Relaxed structures: InGa4P2Sb3

Films of InGa4P2Sb3 with (11-20) faces were cut to different thicknesses. Each has the bulk's composition, and bare surfaces. Indices refer to the conventional cell of the ordered crystal (R3m). The in-plane lattice was held at the bulk's, and all atoms relaxed.

InGa4P2Sb3 (R3m), relaxed in r2SCAN:
{"group": "R3m", "cell": {"a": 4.213, "c": 51.617}, "sites": [["Ga", "3a", 0, 0, 0.2027], ["Ga", "3a", 0, 0, 0.5949], ["Ga", "3a", 0, 0, 0.7997], ["Ga", "3a", 0, 0, 0.9978], ["In", "3a", 0, 0, 0.4044], ["P", "3a", 0, 0, 0.5492], ["P", "3a", 0, 0, 0.754], ["Sb", "3a", 0, 0, 0.1513], ["Sb", "3a", 0, 0, 0.3494], ["Sb", "3a", 0, 0, 0.9466]]}

The (11-20) surface of InGa4P2Sb3 (R3m), 4.2 Å film, relaxed in r2SCAN:
20
Lattice="17.3767 -0.0005 0 -1.0212 7.2251 0 0 0 15.0984" pbc="T T F"
Sb 14.381 2.918 6.102
Sb 7.314 4.645 6.144
Sb 0.093 5.943 6.1
P 4.411 1.779 6.322
P 11.391 0.143 6.646
Ga 6.469 2.387 7.205
Ga 16.662 3.674 7.206
In 2.542 6.801 7.226
Ga 9.603 5.261 7.294
Ga 13.51 0.767 7.353
Ga 12.999 4.38 7.745
Ga 10.114 1.648 7.804
Ga 17.173 0.061 7.892
In 3.053 3.188 7.872
Ga 5.958 5.999 7.893
P 10.881 3.755 8.453
P 3.901 5.392 8.776
Sb 7.825 1.033 8.954
Sb 0.604 2.33 8.998
Sb 13.871 6.53 8.996

The (11-20) surface of InGa4P2Sb3 (R3m), 4.2 Å film, relaxed in PBEsol:
20
Lattice="17.3149 0.0006 0 -1.0171 7.1964 0 0 0 15.0984" pbc="T T F"
Sb 14.335 2.914 6.099
Sb 7.291 4.616 6.133
Sb 0.105 5.903 6.093
P 4.394 1.776 6.314
P 11.349 0.143 6.617
Ga 6.444 2.376 7.222
Ga 16.601 3.661 7.231
In 2.527 6.783 7.239
Ga 9.567 5.24 7.3
Ga 13.458 0.774 7.357
Ga 12.949 4.372 7.742
Ga 10.075 1.642 7.799
Ga 17.109 0.063 7.868
In 3.036 3.185 7.859
Ga 5.936 5.974 7.876
P 10.841 3.742 8.481
P 3.885 5.374 8.784
Sb 7.8 1.017 8.966
Sb 0.614 2.305 9.005
Sb 13.826 6.512 8.999

The (11-20) surface of InGa4P2Sb3 (R3m), 6.3 Å film, relaxed in r2SCAN:
30
Lattice="17.3767 -0.0005 0 -1.0212 7.2251 0 0 0 17.1968" pbc="T T F"
Sb -0.04 6.155 6.136
Sb 14.064 3.255 6.164
Sb 7.217 4.784 6.164
P 4.279 1.875 6.31
P 11.214 0.275 6.542
Ga 6.477 2.358 6.831
Ga 16.584 3.728 6.82
In 2.645 6.699 6.845
Ga 13.436 0.82 6.9
Ga 9.666 5.248 7.039
Sb 7.839 0.968 8.598
Ga 10.477 1.321 8.598
Sb 0.596 2.347 8.598
In 3.433 2.785 8.598
P 10.813 3.806 8.598
Ga 13.203 4.072 8.598
P 3.94 5.325 8.598
Ga 6.322 5.581 8.598
Sb 13.864 6.65 8.598
Ga -0.841 6.927 8.598
Ga 9.666 5.248 10.158
Ga 13.436 0.82 10.297
Ga 6.477 2.358 10.366
Ga 16.584 3.728 10.377
In 2.645 6.699 10.352
P 11.214 0.275 10.655
P 4.279 1.875 10.887
Sb 14.064 3.255 11.033
Sb 7.217 4.784 11.033
Sb -0.04 6.155 11.061

The (11-20) surface of InGa4P2Sb3 (R3m), 6.3 Å film, relaxed in PBEsol:
30
Lattice="17.3149 0.0006 0 -1.0171 7.1964 0 0 0 17.1968" pbc="T T F"
Sb -0.036 6.132 6.138
Sb 14.011 3.258 6.168
Sb 7.185 4.774 6.164
P 4.252 1.879 6.307
P 11.164 0.282 6.533
Ga 16.525 3.716 6.845
Ga 13.386 0.828 6.92
Ga 6.451 2.353 6.853
In 2.634 6.683 6.867
Ga 9.624 5.231 7.057
Sb 7.82 0.953 8.598
Ga 10.457 1.308 8.598
Sb 0.604 2.316 8.598
In 3.432 2.764 8.598
P 10.773 3.781 8.598
Ga 13.16 4.04 8.598
P 3.93 5.3 8.598
Ga 6.313 5.536 8.598
Sb 13.823 6.616 8.598
Ga -0.82 6.866 8.598
Ga 9.624 5.231 10.14
Ga 13.386 0.828 10.277
Ga 6.451 2.353 10.344
In 2.634 6.683 10.33
Ga 16.525 3.716 10.352
P 11.164 0.282 10.663
P 4.252 1.879 10.89
Sb 14.011 3.258 11.029
Sb 7.185 4.774 11.033
Sb -0.036 6.132 11.059

The (11-20) surface of InGa4P2Sb3 (R3m), 8.4 Å film, relaxed in r2SCAN:
40
Lattice="17.3767 -0.0005 0 -1.0212 7.2251 0 0 0 19.2952" pbc="T T F"
Sb 14.079 3.229 6.074
Sb 7.245 4.779 6.112
Sb -0.079 6.17 6.057
P 4.313 1.875 6.294
P 11.183 0.284 6.665
Ga 6.481 2.403 6.912
Ga 16.549 3.783 6.871
Ga 13.395 0.877 7.01
In 2.542 6.762 6.952
Ga 9.608 5.265 7.203
Ga 13.168 4.141 8.421
Ga 6.199 5.671 8.407
Ga -0.966 7.037 8.424
In 3.391 2.858 8.471
Ga 10.427 1.384 8.633
Sb 0.575 2.406 8.62
P 3.854 5.386 8.633
Sb 7.792 1.011 8.682
P 10.812 3.844 8.666
Sb 13.787 6.696 8.671
P 11.323 0.231 10.63
Sb 14.297 3.083 10.625
Sb 7.281 4.624 10.613
P 4.364 1.773 10.662
Ga 9.917 4.996 10.662
Sb 0.065 6.018 10.675
In 2.88 6.471 10.824
Ga 13.679 0.529 10.874
Ga 6.709 2.058 10.888
Ga -0.455 3.425 10.871
Ga 10.119 1.653 12.092
In 3.053 3.149 12.344
Ga 12.884 4.489 12.286
Ga 17.06 0.17 12.424
Ga 5.971 6.016 12.384
P 10.672 3.896 12.631
P 3.802 5.488 13.002
Sb 7.756 1.166 13.183
Sb 0.432 2.558 13.238
Sb 13.569 6.842 13.221

The (11-20) surface of InGa4P2Sb3 (R3m), 8.4 Å film, relaxed in PBEsol:
40
Lattice="17.3149 0.0006 0 -1.0171 7.1964 0 0 0 19.2952" pbc="T T F"
Sb 14.037 3.22 6.071
Sb 7.222 4.761 6.107
Sb -0.076 6.146 6.057
P 4.291 1.877 6.301
P 11.128 0.288 6.668
Ga 6.457 2.401 6.946
Ga 16.493 3.772 6.9
Ga 13.34 0.886 7.039
In 2.521 6.749 6.985
Ga 9.563 5.246 7.233
Ga 13.129 4.119 8.41
Ga 6.179 5.642 8.393
Ga -0.959 6.997 8.418
In 3.383 2.845 8.481
Ga 10.398 1.378 8.647
Sb 0.58 2.387 8.637
P 3.839 5.363 8.64
Sb 7.768 1.003 8.706
P 10.78 3.82 8.673
Sb 13.739 6.667 8.688
P 11.289 0.222 10.622
Sb 14.248 3.069 10.607
Sb 7.26 4.601 10.589
Ga 9.89 4.976 10.648
P 4.348 1.765 10.656
Sb 0.072 5.985 10.658
In 2.874 6.443 10.814
Ga 13.637 0.521 10.885
Ga 6.687 2.044 10.902
Ga -0.451 3.399 10.878
Ga 10.072 1.648 12.062
In 3.03 3.151 12.31
Ga 12.832 4.484 12.256
Ga 5.948 5.999 12.35
Ga 17.001 0.174 12.395
P 10.619 3.886 12.627
P 3.782 5.475 12.994
Sb 7.73 1.163 13.189
Sb 0.432 2.548 13.238
Sb 13.529 6.818 13.224
